Relaxed structures: IrO2

The amount of F in IrO2 was varied, by putting it in place of one O atom in cells of 24 and 12 atoms. In each cell the atoms and the lattice relaxed.

F substituting for O in IrO2 (Pa-3), 6.25% F, relaxed in r2SCAN (VASP):
{"group": "R3", "cell": {"a": 6.981, "c": 16.907}, "sites": [["F", "3a", 0, 0, 0.1762], ["Ir", "3a", 0, 0, 0.0018], ["Ir", "3a", 0, 0, 0.4997], ["Ir", "9b", 0.0111, 0.5043, 0.5005], ["Ir", "9b", 0.1667, 0.3335, 0.3333], ["O", "3a", 0, 0, 0.3251], ["O", "3a", 0, 0, 0.6733], ["O", "3a", 0, 0, 0.8194], ["O", "9b", 0.0323, 0.2632, 0.9427], ["O", "9b", 0.0362, 0.2674, 0.4419], ["O", "9b", 0.0996, 0.702, 0.7258], ["O", "9b", 0.1005, 0.7038, 0.224]]}

F substituting for O in IrO2 (Pa-3), 6.25% F, relaxed in PBEsol (VASP):
{"group": "R3", "cell": {"a": 6.944, "c": 16.823}, "sites": [["F", "3a", 0, 0, 0.1769], ["Ir", "3a", 0, 0, 0.002], ["Ir", "3a", 0, 0, 0.4997], ["Ir", "9b", 0.0114, 0.5045, 0.5006], ["Ir", "9b", 0.1666, 0.3335, 0.3333], ["O", "3a", 0, 0, 0.3252], ["O", "3a", 0, 0, 0.6732], ["O", "3a", 0, 0, 0.8177], ["O", "9b", 0.0319, 0.263, 0.9427], ["O", "9b", 0.0352, 0.2669, 0.4418], ["O", "9b", 0.0993, 0.7018, 0.7259], ["O", "9b", 0.1004, 0.7036, 0.224]]}

F substituting for O in IrO2 (Pa-3), 12.5% F, relaxed in r2SCAN (VASP):
{"group": "R3", "cell": {"a": 7.035, "c": 8.411}, "sites": [["F", "3a", 0, 0, 0.1537], ["Ir", "3a", 0, 0, 0.4967], ["Ir", "9b", 0.0111, 0.5068, 0.4988], ["O", "3a", 0, 0, 0.8615], ["O", "9b", 0.0339, 0.7702, 0.614], ["O", "9b", 0.099, 0.3944, 0.0499]]}

F substituting for O in IrO2 (Pa-3), 12.5% F, relaxed in PBEsol (VASP):
{"group": "R3", "cell": {"a": 6.999, "c": 8.369}, "sites": [["F", "3a", 0, 0, 0.1539], ["Ir", "3a", 0, 0, 0.4963], ["Ir", "9b", 0.0114, 0.507, 0.4984], ["O", "3a", 0, 0, 0.8638], ["O", "9b", 0.0332, 0.77, 0.6138], ["O", "9b", 0.0989, 0.3941, 0.0497]]}
